Relaxed structures: Nb2MoSi2

In Nb2MoSi2, a fraction x of the Si atoms was replaced by Ge. Every composition used one cell of 10 atoms with 4 of these sites, and the atoms and the lattice relaxed.

Nb2MoSi2 (P4/mbm), relaxed in vdW-DF2 (VASP):
{"group": "P4/mbm", "cell": {"a": 6.718, "c": 3.613}, "sites": [["Mo", "2b", 0, 0, 0.5], ["Nb", "4g", 0.1692, 0.6692, 0], ["Si", "4h", 0.1304, 0.3696, 0.5]]}

Nb2MoSi2 (P4/mbm), relaxed in AM05 (VASP):
{"group": "P4/mbm", "cell": {"a": 6.555, "c": 3.493}, "sites": [["Mo", "2b", 0, 0, 0.5], ["Nb", "4g", 0.1698, 0.6698, 0], ["Si", "4h", 0.1301, 0.3699, 0.5]]}

Nb4Mo2Si3Ge (Amm2), relaxed in PBEsol (our DFT code):
{"group": "Amm2", "cell": {"a": 3.518, "b": 9.325, "c": 9.324}, "sites": [["Ge", "2b", 0.5, 0, 0.868], ["Mo", "4e", 0.5, 0.2479, 0.249], ["Nb", "2a", 0, 0, 0.3308], ["Nb", "2a", 0, 0, 0.6638], ["Nb", "4d", 0, 0.1716, 0.0042], ["Si", "2b", 0.5, 0, 0.133], ["Si", "4e", 0.5, 0.1305, 0.4991]]}

Nb4Mo2Si3Ge (Amm2), relaxed in vdW-DF2 (VASP):
{"group": "Amm2", "cell": {"a": 3.631, "b": 9.564, "c": 9.572}, "sites": [["Ge", "2b", 0.5, 0, 0.867], ["Mo", "4e", 0.5, 0.2473, 0.2485], ["Nb", "2a", 0, 0, 0.3314], ["Nb", "2a", 0, 0, 0.6608], ["Nb", "4d", 0, 0.1714, 0.0064], ["Si", "2b", 0.5, 0, 0.1339], ["Si", "4e", 0.5, 0.1309, 0.4986]]}

Nb4Mo2Si3Ge (Amm2), relaxed in HSE06 (our DFT code):
{"group": "Amm2", "cell": {"a": 3.536, "b": 9.321, "c": 9.316}, "sites": [["Ge", "2b", 0.5, 0, 0.8679], ["Mo", "4e", 0.5, 0.2478, 0.2489], ["Nb", "2a", 0, 0, 0.3308], ["Nb", "2a", 0, 0, 0.6633], ["Nb", "4d", 0, 0.1715, 0.0044], ["Si", "2b", 0.5, 0, 0.1332], ["Si", "4e", 0.5, 0.1307, 0.4991]]}

Nb2MoSiGe (Pmc21), relaxed in PBEsol (our DFT code):
{"group": "Pmc2_1", "cell": {"a": 3.534, "b": 6.629, "c": 6.618}, "sites": [["Ge", "2b", 0.5, 0.1182, 0.1336], ["Mo", "2b", 0.5, 0.2546, 0.5024], ["Nb", "2a", 0, 0.0898, 0.8301], ["Nb", "2a", 0, 0.4249, 0.1663], ["Si", "2b", 0.5, 0.3845, 0.8676]]}

Nb2MoSiGe (Pmc21), relaxed in vdW-DF2 (VASP):
{"group": "Pmc2_1", "cell": {"a": 3.651, "b": 6.829, "c": 6.799}, "sites": [["Ge", "2b", 0.5, 0.1171, 0.1357], ["Mo", "2b", 0.5, 0.256, 0.5037], ["Nb", "2a", 0, 0.0961, 0.8298], ["Nb", "2a", 0, 0.4267, 0.1636], ["Si", "2b", 0.5, 0.3869, 0.8671]]}

Nb2MoSiGe (Pmc21), relaxed in AM05 (VASP):
{"group": "Pmc2_1", "cell": {"a": 3.524, "b": 6.621, "c": 6.61}, "sites": [["Ge", "2b", 0.5, 0.1185, 0.1332], ["Mo", "2b", 0.5, 0.2545, 0.5023], ["Nb", "2a", 0, 0.0896, 0.8299], ["Nb", "2a", 0, 0.425, 0.1667], ["Si", "2b", 0.5, 0.3842, 0.8679]]}

Nb2MoSiGe (Pmc21), relaxed in HSE06 (our DFT code):
{"group": "Pmc2_1", "cell": {"a": 3.553, "b": 6.626, "c": 6.616}, "sites": [["Ge", "2b", 0.5, 0.1182, 0.1337], ["Mo", "2b", 0.5, 0.2547, 0.5026], ["Nb", "2a", 0, 0.0904, 0.8302], ["Nb", "2a", 0, 0.4252, 0.1661], ["Si", "2b", 0.5, 0.3847, 0.8675]]}

Nb4Mo2SiGe3 (Amm2), relaxed in PBEsol (our DFT code):
{"group": "Amm2", "cell": {"a": 3.549, "b": 9.403, "c": 9.418}, "sites": [["Ge", "2b", 0.5, 0, 0.6331], ["Ge", "4e", 0.5, 0.1352, 0.0012], ["Mo", "4e", 0.5, 0.2476, 0.2514], ["Nb", "2a", 0, 0, 0.1724], ["Nb", "2a", 0, 0, 0.8335], ["Nb", "4d", 0, 0.1646, 0.4948], ["Si", "2b", 0.5, 0, 0.3662]]}

Nb4Mo2SiGe3 (Amm2), relaxed in vdW-DF2 (VASP):
{"group": "Amm2", "cell": {"a": 3.668, "b": 9.687, "c": 9.717}, "sites": [["Ge", "2b", 0.5, 0, 0.6351], ["Ge", "4e", 0.5, 0.1373, 0.0023], ["Mo", "4e", 0.5, 0.2468, 0.2524], ["Nb", "2a", 0, 0, 0.1727], ["Nb", "2a", 0, 0, 0.8361], ["Nb", "4d", 0, 0.1618, 0.4912], ["Si", "2b", 0.5, 0, 0.3643]]}

Nb4Mo2SiGe3 (Amm2), relaxed in HSE06 (our DFT code):
{"group": "Amm2", "cell": {"a": 3.568, "b": 9.397, "c": 9.421}, "sites": [["Ge", "2b", 0.5, 0, 0.6332], ["Ge", "4e", 0.5, 0.1352, 0.0013], ["Mo", "4e", 0.5, 0.2475, 0.2516], ["Nb", "2a", 0, 0, 0.1724], ["Nb", "2a", 0, 0, 0.8338], ["Nb", "4d", 0, 0.1643, 0.4944], ["Si", "2b", 0.5, 0, 0.366]]}

Nb2MoGe2 (P4/mbm), relaxed in PBEsol (our DFT code):
{"group": "P4/mbm", "cell": {"a": 6.683, "c": 3.564}, "sites": [["Ge", "4h", 0.1358, 0.3642, 0.5], ["Mo", "2b", 0, 0, 0.5], ["Nb", "4g", 0.1658, 0.6658, 0]]}

Nb2MoGe2 (P4/mbm), relaxed in vdW-DF2 (VASP):
{"group": "P4/mbm", "cell": {"a": 6.905, "c": 3.686}, "sites": [["Ge", "4h", 0.1384, 0.3616, 0.5], ["Mo", "2b", 0, 0, 0.5], ["Nb", "4g", 0.1633, 0.6633, 0]]}

Nb2MoGe2 (P4/mbm), relaxed in AM05 (VASP):
{"group": "P4/mbm", "cell": {"a": 6.676, "c": 3.552}, "sites": [["Ge", "4h", 0.1355, 0.3645, 0.5], ["Mo", "2b", 0, 0, 0.5], ["Nb", "4g", 0.166, 0.666, 0]]}

Nb2MoGe2 (P4/mbm), relaxed in HSE06 (our DFT code):
{"group": "P4/mbm", "cell": {"a": 6.683, "c": 3.586}, "sites": [["Ge", "4h", 0.1358, 0.3642, 0.5], ["Mo", "2b", 0, 0, 0.5], ["Nb", "4g", 0.1656, 0.6656, 0]]}
